Relaxed structures: Ti5ZnAl2

In Ti5ZnAl2, one Al atom in 8 was replaced by Cd, Sn or Pb. All runs used one cell of 32 atoms, in which the atoms and the lattice relaxed.

Ti5ZnAl2 (C2/m), relaxed in r2SCAN:
{"group": "C2/m", "cell": {"a": 5.66, "b": 5.66, "c": 8.496, "beta": 109.45}, "sites": [["Al", "4i", 0.2494, 0, 0.4988], ["Ti", "2a", 0, 0, 0], ["Ti", "8j", 0.1239, 0.25, 0.7479], ["Zn", "2b", 0, 0.5, 0]]}

Ti5ZnAl2 (started in C2/m), relaxed in PBEsol (doubtful: it relaxed to a cell whose proportions differ from the given one's by over 8%):
{"group": "I4/mmm", "cell": {"a": 3.973, "c": 15.849}, "sites": [["Al", "4e", 0, 0, 0.2494], ["Ti", "2a", 0, 0, 0], ["Ti", "8g", 0, 0.5, 0.1252], ["Zn", "2b", 0, 0, 0.5]]}

Ti5ZnAl2 (started in C2/m), relaxed in r2SCAN+rVV10+SOC:
{"group": "I4/mmm", "cell": {"a": 3.993, "c": 15.969}, "sites": [["Al", "4e", 0, 0, 0.2494], ["Ti", "2a", 0, 0, 0], ["Ti", "8g", 0, 0.5, 0.1259], ["Zn", "2b", 0, 0, 0.5]]}

Ti5ZnAl2 (C2/m), relaxed in HSE06:
{"group": "C2/m", "cell": {"a": 5.658, "b": 5.656, "c": 8.526, "beta": 109.38}, "sites": [["Al", "4i", 0.2495, 0, 0.4991], ["Ti", "2a", 0, 0, 0], ["Ti", "8j", 0.1232, 0.25, 0.7465], ["Zn", "2b", 0, 0.5, 0]]}

Cd substituting for Al in Ti5ZnAl2 (C2/m), 1 in 8, relaxed in r2SCAN:
32
Lattice="-0.0006 -8.0213 0 8.0213 0.0006 0 -2.0055 -2.0055 8.0526" pbc="T T T"
Zn 6.018 -6.017 0.006
Ti 4.018 -4.003 0.007
Zn 2.003 -2.002 0.006
Ti 8.012 -0.009 0.005
Ti 2.003 -8.015 2.039
Ti 6.017 -8.016 2.024
Ti 0.005 -6.018 2.039
Ti 4.004 -6.045 2.005
Ti 1.976 -4.017 2.005
Ti 6.045 -4.015 1.992
Ti 0.005 -2.003 2.024
Ti 4.006 -1.975 1.992
Al -0.001 -8.022 4.009
Al 4.01 -8.021 4.018
Al 1.993 -6.028 4.04
Al 6.027 -6.027 4.035
Al 0 -4.01 4.018
Cd 4.012 -4.008 4.043
Al 1.993 -1.993 4.035
Al 6.028 -1.993 4.03
Ti 1.993 -8.021 6.014
Ti 6.027 -8.022 6.01
Ti 0 -6.028 6.014
Ti -0.002 -1.993 6.01
Ti 4.008 -6.061 6.063
Ti 1.96 -4.013 6.063
Ti 6.06 -4.009 6.061
Ti 4.011 -1.961 6.061
Zn -0.004 -8.024 8.049
Ti 6.008 -6.005 8.046
Zn 4.012 -4.009 8.036
Ti 2.016 -2.012 8.046

Cd substituting for Al in Ti5ZnAl2 (C2/m), 1 in 8, relaxed in PBEsol (doubtful: it relaxed to a cell whose proportions differ from the given one's by over 8%):
32
Lattice="0.0001 -7.9528 0.0003 7.9528 -0.0001 -0.0003 -1.9884 -1.9884 7.9872" pbc="T T T"
Zn 5.968 -5.967 0.007
Ti 3.98 -3.973 0.005
Zn 1.985 -1.984 0.007
Ti 7.947 -0.006 0.005
Ti 5.966 -7.95 1.997
Ti 1.987 -7.949 2.007
Ti 0.004 -5.966 2.007
Ti 3.972 -5.994 1.969
Ti 1.959 -3.98 1.969
Ti 5.994 -3.979 1.962
Ti 0.003 -1.987 1.997
Ti 3.974 -1.958 1.962
Al 0 -7.953 3.979
Al 3.976 -7.953 3.984
Al 1.98 -5.973 4.006
Al 5.973 -5.973 4.003
Al 0 -3.977 3.984
Cd 3.977 -3.975 4.006
Al 1.98 -1.98 4.003
Al 5.973 -1.98 3.999
Ti 1.981 -7.951 5.981
Ti 5.972 -7.954 5.977
Ti 0.002 -5.972 5.981
Ti 3.973 -6.008 6.027
Ti 1.945 -3.98 6.027
Ti 6.007 -3.977 6.025
Ti -0.001 -1.981 5.977
Ti 3.976 -1.946 6.025
Zn -0.004 -7.957 7.982
Ti 5.96 -5.959 7.981
Zn 3.979 -3.974 7.971
Ti 1.994 -1.993 7.981

Cd substituting for Al in Ti5ZnAl2 (C2/m), 1 in 8, relaxed in r2SCAN+rVV10+SOC:
32
Lattice="-0.0006 -7.9985 0.0001 7.9985 0.0006 -0.0001 -1.9999 -1.9999 8.032" pbc="T T T"
Zn 6.001 -6.001 0.005
Ti 4.005 -3.993 0.006
Zn 1.997 -1.997 0.005
Ti 7.991 -0.007 0.005
Ti 1.998 -7.993 2.031
Ti 6 -7.994 2.018
Ti 0.005 -6 2.031
Ti 3.993 -6.027 1.997
Ti 1.971 -4.005 1.997
Ti 6.027 -4.003 1.986
Ti 0.004 -1.998 2.018
Ti 3.995 -1.971 1.986
Al -0.001 -7.999 3.999
Al 3.999 -7.998 4.007
Al 1.988 -6.01 4.03
Al 6.009 -6.009 4.025
Al 0 -3.999 4.007
Cd 4.001 -3.997 4.032
Al 1.989 -1.989 4.025
Al 6.01 -1.988 4.02
Ti 1.988 -7.998 6.001
Ti 6.009 -7.999 5.998
Ti 0 -6.01 6.001
Ti 3.997 -6.041 6.048
Ti 1.957 -4.001 6.048
Ti 6.041 -3.998 6.047
Ti -0.001 -1.989 5.998
Ti 4 -1.957 6.047
Zn -0.004 -8.002 8.028
Ti 5.993 -5.99 8.026
Zn 4.001 -3.997 8.016
Ti 2.008 -2.005 8.026

Cd substituting for Al in Ti5ZnAl2 (C2/m), 1 in 8, relaxed in HSE06:
32
Lattice="-0.0034 -8.0226 0 8.0226 0.0034 0 -2.0065 -2.0065 8.0828" pbc="T T T"
Zn 6.016 -6.015 0.005
Ti 4.022 -3.997 0.003
Zn 2.004 -2.003 0.005
Ti 8.009 -0.01 0.005
Ti 6.013 -8.011 2.038
Ti 3.997 -6.042 2.03
Ti 1.977 -4.022 2.03
Ti 6.041 -4.018 2.002
Ti 0.008 -2.006 2.038
Ti 4.001 -1.978 2.002
Ti 2.001 -8.012 2.067
Ti 0.007 -6.018 2.067
Al -0.005 -8.024 4.02
Al 4.009 -8.023 4.034
Al 6.024 -6.024 4.046
Al -0.003 -4.01 4.034
Al 1.995 -1.995 4.046
Al 6.026 -1.994 4.039
Al 1.994 -6.026 4.058
Cd 4.014 -4.005 4.069
Ti 1.99 -8.024 6.016
Ti 6.026 -8.023 6.015
Ti -0.005 -6.03 6.016
Ti -0.004 -1.993 6.015
Ti 4.01 -6.064 6.082
Ti 1.955 -4.009 6.082
Ti 6.063 -4.006 6.083
Ti 4.013 -1.956 6.083
Zn -0.005 -8.024 8.076
Ti 6.003 -5.998 8.077
Zn 4.01 -4.009 8.067
Ti 2.021 -2.017 8.077

Sn substituting for Al in Ti5ZnAl2 (C2/m), 1 in 8, relaxed in r2SCAN:
32
Lattice="-0.0004 -8.0076 0.0001 8.0076 0.0004 -0.0001 -2.0021 -2.0021 8.1" pbc="T T T"
Zn 6.008 -6.007 0.005
Zn 2 -1.999 0.005
Ti 8 -0.007 0.011
Ti 2.004 -8.005 2.039
Ti 6.002 -8.005 2.032
Ti 0.002 -6.003 2.039
Ti 4.001 -6.026 2.005
Ti 1.981 -4.006 2.005
Ti 6.026 -4.006 2.001
Ti 0.002 -2.005 2.032
Ti 4.001 -1.981 2.001
Al -0.001 -8.008 4.037
Al 4.004 -8.008 4.042
Al 0 -4.004 4.042
Al 1.963 -6.044 4.061
Al 6.043 -6.044 4.059
Sn 4.004 -4.003 4.052
Al 1.963 -1.964 4.059
Al 6.044 -1.964 4.056
Ti 1.999 -8.007 6.061
Ti 6.007 -8.01 6.059
Ti 0 -6.008 6.061
Ti 4.003 -6.044 6.098
Ti 1.963 -4.004 6.098
Ti 6.044 -4.002 6.099
Ti -0.002 -2 6.059
Ti 4.005 -1.963 6.099
Zn -0.003 -8.01 8.096
Ti 2.007 -6 8.097
Ti 6 -5.998 8.098
Zn 4.005 -4.002 8.095
Ti 2.01 -2.008 8.098

Sn substituting for Al in Ti5ZnAl2 (C2/m), 1 in 8, relaxed in PBEsol (doubtful: it relaxed to a cell whose proportions differ from the given one's by over 8%):
32
Lattice="0.0001 -7.943 0.0002 7.943 -0.0001 -0.0002 -1.9859 -1.9859 8.0268" pbc="T T T"
Zn 5.96 -5.959 0.006
Zn 1.984 -1.983 0.006
Ti -0.004 -0.004 0.014
Ti 1.99 -7.941 2.006
Ti 5.953 -7.943 2
Ti 0.002 -5.953 2.006
Ti 3.97 -5.977 1.97
Ti 1.967 -3.973 1.97
Ti 5.977 -3.973 1.967
Ti 0 -1.991 2
Ti 3.97 -1.966 1.967
Al -0.001 -7.944 4.002
Al 3.972 -7.944 4.004
Al 1.95 -5.993 4.024
Al 5.993 -5.993 4.023
Al -0.001 -3.971 4.004
Sn 3.972 -3.971 4.013
Al 1.95 -1.95 4.023
Al 5.993 -1.95 4.021
Ti 1.986 -7.942 6.019
Ti 5.957 -7.946 6.019
Ti 0.001 -5.957 6.019
Ti -0.003 -1.986 6.019
Ti 3.971 -5.992 6.059
Ti 1.951 -3.972 6.059
Ti 5.993 -3.969 6.06
Ti 3.974 -1.95 6.06
Zn -0.003 -7.946 8.022
Ti 1.988 -5.955 8.024
Ti 5.954 -5.953 8.024
Zn 3.974 -3.969 8.022
Ti 1.99 -1.989 8.024

Sn substituting for Al in Ti5ZnAl2 (C2/m), 1 in 8, relaxed in r2SCAN+rVV10+SOC:
32
Lattice="-0.0005 -7.9832 0.0002 7.9832 0.0005 -0.0002 -1.9961 -1.9961 8.0836" pbc="T T T"
Zn 5.99 -5.989 0.005
Zn 1.994 -1.993 0.005
Ti 7.977 -0.006 0.013
Ti 1.999 -7.98 2.033
Ti 5.983 -7.981 2.026
Ti 0.002 -5.984 2.033
Ti 3.988 -6.006 1.998
Ti 1.977 -3.994 1.998
Ti 6.006 -3.993 1.993
Ti 0.001 -2 2.026
Ti 3.989 -1.977 1.993
Al -0.001 -7.984 4.029
Al 3.992 -7.983 4.034
Al -0.001 -3.991 4.034
Sn 3.992 -3.99 4.044
Al 6.024 -1.959 4.047
Al 1.959 -6.024 4.053
Al 6.024 -6.024 4.051
Al 1.959 -1.959 4.051
Ti 1.993 -7.983 6.05
Ti 5.988 -7.986 6.048
Ti 0 -5.989 6.05
Ti -0.003 -1.994 6.048
Ti 3.991 -6.024 6.089
Ti 1.959 -3.992 6.089
Ti 6.024 -3.989 6.09
Ti 3.994 -1.958 6.09
Zn -0.003 -7.986 8.08
Ti 2 -5.982 8.08
Ti 5.982 -5.98 8.081
Zn 3.993 -3.99 8.078
Ti 2.002 -2.001 8.081

Sn substituting for Al in Ti5ZnAl2 (C2/m), 1 in 8, relaxed in HSE06:
32
Lattice="-0.0006 -8.002 -0.0001 8.002 0.0006 0.0001 -2.0006 -2.0006 8.1385" pbc="T T T"
Zn 6.003 -6.003 0.005
Ti 7.992 -3.989 0
Zn 1.999 -1.999 0.005
Ti 4.013 -0.009 0
Ti 7.991 -0.011 0.01
Ti 6 -7.997 2.05
Ti 3.995 -6.019 2.03
Ti 1.982 -4.007 2.03
Ti 6.019 -4.005 2.019
Ti 0.004 -2.002 2.05
Ti 3.997 -1.982 2.019
Ti 2.002 -7.996 2.062
Ti 0.006 -6 2.062
Al 0 -8.002 4.058
Al 4 -8.002 4.067
Al 1.962 -6.039 4.081
Al 6.039 -6.039 4.075
Al 0 -4.001 4.067
Sn 4.002 -4 4.075
Al 1.962 -1.962 4.075
Al 6.04 -1.962 4.07
Ti 1.997 -8.003 6.077
Ti 6.003 -8.005 6.074
Ti -0.001 -6.004 6.077
Ti 4.001 -6.041 6.116
Ti 1.96 -4.001 6.116
Ti 6.041 -3.998 6.115
Ti -0.003 -1.999 6.074
Ti 4.003 -1.96 6.115
Zn -0.002 -8.004 8.135
Ti 2.01 -5.991 8.135
Zn 4.003 -3.999 8.134

Pb substituting for Al in Ti5ZnAl2 (C2/m), 1 in 8, relaxed in r2SCAN:
32
Lattice="-0.0008 -7.9471 0.0004 7.9471 0.0008 -0.0004 -1.9873 -1.9873 8.2726" pbc="T T T"
Zn 5.963 -5.962 0.007
Ti 3.983 -3.963 0
Zn 1.984 -1.983 0.007
Ti 7.935 -0.011 0.012
Ti 5.955 -7.943 2.05
Ti 3.966 -5.988 2.017
Ti 1.958 -3.98 2.017
Ti 5.988 -3.978 2.006
Ti 0.004 -1.991 2.05
Ti 3.969 -1.958 2.006
Ti 1.99 -7.941 2.068
Ti 0.005 -5.956 2.068
Al -0.002 -7.948 4.123
Al 3.974 -7.948 4.133
Al 1.931 -6.015 4.146
Al 6.015 -6.016 4.141
Al -0.002 -3.973 4.133
Pb 3.976 -3.971 4.148
Al 1.931 -1.932 4.141
Al 6.016 -1.93 4.136
Ti 1.981 -7.947 6.202
Ti 5.963 -7.95 6.201
Ti -0.001 -5.965 6.202
Ti -0.003 -1.983 6.201
Ti 3.972 -6.014 6.269
Ti 1.932 -3.974 6.269
Ti 6.015 -3.971 6.271
Ti 3.975 -1.932 6.271
Zn -0.005 -7.951 8.265
Ti 5.95 -5.947 8.269
Zn 3.975 -3.971 8.264
Ti 1.999 -1.996 8.269

Pb substituting for Al in Ti5ZnAl2 (C2/m), 1 in 8, relaxed in PBEsol (doubtful: it relaxed to a cell whose proportions differ from the given one's by over 8%):
32
Lattice="-0.0003 -7.8783 0.0005 7.8783 0.0003 -0.0005 -1.9702 -1.9702 8.2153" pbc="T T T"
Zn 5.912 -5.911 0.008
Ti 3.944 -3.934 0.004
Zn 1.967 -1.966 0.008
Ti 7.872 -0.007 0.011
Ti 1.973 -7.875 2.027
Ti 5.905 -7.878 2.019
Ti 0.003 -5.905 2.027
Ti 3.935 -5.939 1.987
Ti 1.939 -3.943 1.987
Ti 5.939 -3.94 1.983
Ti 0 -1.973 2.019
Ti 3.938 -1.939 1.983
Al -0.001 -7.879 4.098
Al 3.939 -7.879 4.102
Al 1.912 -5.966 4.115
Al 5.966 -5.966 4.114
Al -0.001 -3.939 4.102
Pb 3.939 -3.939 4.113
Al 1.912 -1.912 4.114
Al 5.966 -1.912 4.112
Ti 1.969 -7.877 6.185
Ti 5.908 -7.88 6.183
Ti 3.936 -5.959 6.235
Ti 0.002 -5.909 6.185
Ti 1.919 -3.942 6.235
Ti 5.96 -3.938 6.234
Ti -0.002 -1.97 6.183
Ti 3.94 -1.918 6.234
Zn -0.004 -7.882 8.208
Ti 5.903 -5.902 8.211
Zn 3.941 -3.937 8.205
Ti 1.976 -1.975 8.211

Pb substituting for Al in Ti5ZnAl2 (C2/m), 1 in 8, relaxed in r2SCAN+rVV10+SOC:
32
Lattice="-0.0008 -7.9285 0.0004 7.9285 0.0008 -0.0004 -1.9828 -1.9828 8.2406" pbc="T T T"
Zn 5.949 -5.948 0.007
Ti 3.972 -3.956 0
Zn 1.979 -1.978 0.007
Ti 7.918 -0.01 0.013
Ti 5.939 -7.925 2.042
Ti 3.957 -5.972 2.01
Ti 1.956 -3.97 2.01
Ti 5.971 -3.968 2
Ti 0.003 -1.988 2.042
Ti 3.96 -1.956 2
Ti 1.987 -7.923 2.058
Ti 0.004 -5.941 2.058
Al -0.002 -7.929 4.107
Al 3.964 -7.93 4.116
Al 1.928 -6 4.13
Al 6 -6.001 4.125
Al -0.002 -3.963 4.116
Pb 3.966 -3.962 4.132
Al 1.927 -1.928 4.125
Al 6.001 -1.927 4.121
Ti 1.978 -7.929 6.18
Ti 5.948 -7.931 6.178
Ti 3.963 -5.997 6.242
Ti -0.001 -5.95 6.18
Ti 1.931 -3.964 6.242
Ti 5.997 -3.961 6.243
Ti -0.003 -1.979 6.178
Ti 3.966 -1.93 6.243
Zn -0.005 -7.933 8.234
Ti 5.937 -5.935 8.237
Zn 3.966 -3.962 8.232
Ti 1.993 -1.991 8.237

Pb substituting for Al in Ti5ZnAl2 (C2/m), 1 in 8, relaxed in HSE06:
32
Lattice="-0.0023 -7.954 0 7.954 0.0023 0 -1.9891 -1.9891 8.2895" pbc="T T T"
Zn 5.968 -5.966 0.006
Ti 7.938 -3.953 0.001
Zn 1.985 -1.984 0.006
Ti 3.999 -0.014 0.001
Ti 7.935 -0.017 0.02
Ti 3.961 -5.987 2.035
Ti 1.965 -3.99 2.035
Ti 5.985 -3.985 2.008
Ti 3.967 -1.967 2.008
Ti 1.995 -7.942 2.102
Ti 5.953 -7.945 2.063
Ti 0.01 -5.957 2.102
Ti 0.007 -1.999 2.063
Al -0.004 -7.956 4.126
Al 3.977 -7.957 4.147
Al 6.012 -6.014 4.145
Al -0.005 -3.975 4.147
Al 1.938 -1.94 4.145
Al 6.014 -1.938 4.137
Al 1.939 -6.013 4.159
Pb 3.982 -3.97 4.163
Ti 1.981 -7.958 6.184
Ti 5.969 -7.959 6.182
Ti -0.006 -5.971 6.184
Ti -0.007 -1.982 6.182
Ti 3.98 -6.021 6.28
Ti 1.93 -3.972 6.28
Ti 6.022 -3.969 6.289
Ti 3.982 -1.93 6.289
Zn -0.006 -7.958 8.279
Ti 2.004 -5.948 8.288
Zn 3.979 -3.973 8.285
